Relaxed structures: NiCu2Si

One point defect at a time was put into NiCu2Si: Ni vacancy; Cu-on-Ni antisite; Cu vacancy (site 2 of 2). The perfect cell has 32 atoms. Its lattice was held, and the atoms relaxed.

NiCu2Si (I-4m2), relaxed in r2SCAN:
{"group": "I-4m2", "cell": {"a": 3.613, "c": 6.825}, "sites": [["Cu", "2a", 0, 0, 0], ["Cu", "2c", 0, 0.5, 0.25], ["Ni", "2b", 0, 0, 0.5], ["Si", "2d", 0, 0.5, 0.75]]}

NiCu2Si (I-4m2), relaxed in r2SCAN+rVV10:
{"group": "I-4m2", "cell": {"a": 3.598, "c": 6.819}, "sites": [["Cu", "2a", 0, 0, 0], ["Cu", "2c", 0, 0.5, 0.25], ["Ni", "2b", 0, 0, 0.5], ["Si", "2d", 0, 0.5, 0.75]]}

A neutral Ni vacancy in NiCu2Si (I-4m2), 32-atom cell, relaxed in r2SCAN:
{"group": "I-4m2", "cell": {"a": 7.225, "c": 13.65}, "sites": [["Cu", "2c", 0, 0.5, 0.25], ["Cu", "2d", 0, 0.5, 0.75], ["Cu", "4e", 0, 0, 0.25], ["Cu", "8g", 0.2481, 0.2481, 0.5], ["Cu", "8i", 0, 0.2356, 0.3781], ["Cu", "8i", 0, 0.2503, 0.8751], ["Ni", "2a", 0, 0, 0], ["Ni", "4f", 0, 0.5, 0.0042], ["Ni", "8h", 0.2465, 0.2535, 0.25], ["Si", "8i", 0, 0.2505, 0.1239], ["Si", "8i", 0, 0.2568, 0.6271]]}

A neutral Ni vacancy in NiCu2Si (I-4m2), 32-atom cell, relaxed in PBEsol:
{"group": "I-4m2", "cell": {"a": 7.163, "c": 13.801}, "sites": [["Cu", "2c", 0, 0.5, 0.25], ["Cu", "2d", 0, 0.5, 0.75], ["Cu", "4e", 0, 0, 0.2501], ["Cu", "8g", 0.2469, 0.2469, 0.5], ["Cu", "8i", 0, 0.2368, 0.3775], ["Cu", "8i", 0, 0.2498, 0.8754], ["Ni", "2a", 0, 0, 0], ["Ni", "4f", 0, 0.5, 0.0041], ["Ni", "8h", 0.2472, 0.2528, 0.25], ["Si", "8i", 0, 0.2507, 0.1238], ["Si", "8i", 0, 0.2564, 0.6269]]}

A neutral Ni vacancy in NiCu2Si (I-4m2), 32-atom cell, relaxed in r2SCAN+rVV10:
{"group": "I-4m2", "cell": {"a": 7.195, "c": 13.639}, "sites": [["Cu", "2c", 0, 0.5, 0.25], ["Cu", "2d", 0, 0.5, 0.75], ["Cu", "4e", 0, 0, 0.25], ["Cu", "8g", 0.2479, 0.2479, 0.5], ["Cu", "8i", 0, 0.2359, 0.378], ["Cu", "8i", 0, 0.2501, 0.8752], ["Ni", "2a", 0, 0, 0], ["Ni", "4f", 0, 0.5, 0.0041], ["Ni", "8h", 0.2467, 0.2533, 0.25], ["Si", "8i", 0, 0.2506, 0.1239], ["Si", "8i", 0, 0.2565, 0.6269]]}

A neutral Cu-on-Ni antisite in NiCu2Si (I-4m2), 32-atom cell, relaxed in r2SCAN:
{"group": "I-4m2", "cell": {"a": 7.225, "c": 13.65}, "sites": [["Cu", "2b", 0, 0, 0.5], ["Cu", "2c", 0, 0.5, 0.25], ["Cu", "2d", 0, 0.5, 0.75], ["Cu", "4e", 0, 0, 0.2486], ["Cu", "8g", 0.2492, 0.2492, 0.5], ["Cu", "8i", 0, 0.2474, 0.3742], ["Cu", "8i", 0, 0.2501, 0.8755], ["Ni", "2a", 0, 0, 0], ["Ni", "4f", 0, 0.5, 0.0013], ["Ni", "8h", 0.2493, 0.2507, 0.25], ["Si", "8i", 0, 0.2509, 0.1244], ["Si", "8i", 0, 0.255, 0.6284]]}

A neutral Cu-on-Ni antisite in NiCu2Si (I-4m2), 32-atom cell, relaxed in PBEsol:
{"group": "I-4m2", "cell": {"a": 7.163, "c": 13.801}, "sites": [["Cu", "2b", 0, 0, 0.5], ["Cu", "2c", 0, 0.5, 0.25], ["Cu", "2d", 0, 0.5, 0.75], ["Cu", "4e", 0, 0, 0.2488], ["Cu", "8g", 0.2492, 0.2492, 0.5], ["Cu", "8i", 0, 0.2475, 0.3744], ["Cu", "8i", 0, 0.2498, 0.8755], ["Ni", "2a", 0, 0, 0], ["Ni", "4f", 0, 0.5, 0.0011], ["Ni", "8h", 0.2493, 0.2507, 0.25], ["Si", "8i", 0, 0.251, 0.1244], ["Si", "8i", 0, 0.2551, 0.6284]]}

A neutral Cu-on-Ni antisite in NiCu2Si (I-4m2), 32-atom cell, relaxed in r2SCAN+rVV10:
{"group": "I-4m2", "cell": {"a": 7.195, "c": 13.639}, "sites": [["Cu", "2b", 0, 0, 0.5], ["Cu", "2c", 0, 0.5, 0.25], ["Cu", "2d", 0, 0.5, 0.75], ["Cu", "4e", 0, 0, 0.2487], ["Cu", "8g", 0.2492, 0.2492, 0.5], ["Cu", "8i", 0, 0.2475, 0.3743], ["Cu", "8i", 0, 0.25, 0.8755], ["Ni", "2a", 0, 0, 0], ["Ni", "4f", 0, 0.5, 0.0012], ["Ni", "8h", 0.2493, 0.2507, 0.25], ["Si", "8i", 0, 0.2509, 0.1244], ["Si", "8i", 0, 0.255, 0.6283]]}

A neutral Cu vacancy (site 2 of 2) in NiCu2Si (I-4m2), 32-atom cell, relaxed in r2SCAN:
{"group": "I-4m2", "cell": {"a": 7.225, "c": 13.65}, "sites": [["Cu", "2b", 0, 0, 0.5], ["Cu", "4f", 0, 0.5, 0.0005], ["Cu", "8h", 0.2494, 0.2506, 0.75], ["Cu", "8i", 0, 0.2437, 0.8818], ["Cu", "8i", 0, 0.2496, 0.373], ["Ni", "8i", 0, 0.2467, 0.1207], ["Ni", "8i", 0, 0.2521, 0.6265], ["Si", "2c", 0, 0.5, 0.25], ["Si", "2d", 0, 0.5, 0.75], ["Si", "4e", 0, 0, 0.2454], ["Si", "8g", 0.2471, 0.2471, 0.5]]}

A neutral Cu vacancy (site 2 of 2) in NiCu2Si (I-4m2), 32-atom cell, relaxed in PBEsol:
{"group": "I-4m2", "cell": {"a": 7.163, "c": 13.801}, "sites": [["Cu", "2b", 0, 0, 0.5], ["Cu", "4f", 0, 0.5, 0.0004], ["Cu", "8h", 0.2495, 0.2505, 0.75], ["Cu", "8i", 0, 0.2443, 0.8814], ["Cu", "8i", 0, 0.2496, 0.3732], ["Ni", "8i", 0, 0.2469, 0.1209], ["Ni", "8i", 0, 0.2517, 0.6266], ["Si", "2c", 0, 0.5, 0.25], ["Si", "2d", 0, 0.5, 0.75], ["Si", "4e", 0, 0, 0.2455], ["Si", "8g", 0.2482, 0.2482, 0.5]]}

A neutral Cu vacancy (site 2 of 2) in NiCu2Si (I-4m2), 32-atom cell, relaxed in r2SCAN+rVV10:
{"group": "I-4m2", "cell": {"a": 7.195, "c": 13.639}, "sites": [["Cu", "2b", 0, 0, 0.5], ["Cu", "4f", 0, 0.5, 0.0004], ["Cu", "8h", 0.2496, 0.2504, 0.75], ["Cu", "8i", 0, 0.2439, 0.8816], ["Cu", "8i", 0, 0.2497, 0.3731], ["Ni", "8i", 0, 0.2465, 0.1206], ["Ni", "8i", 0, 0.2519, 0.6266], ["Si", "2c", 0, 0.5, 0.25], ["Si", "2d", 0, 0.5, 0.75], ["Si", "4e", 0, 0, 0.2457], ["Si", "8g", 0.2475, 0.2475, 0.5]]}
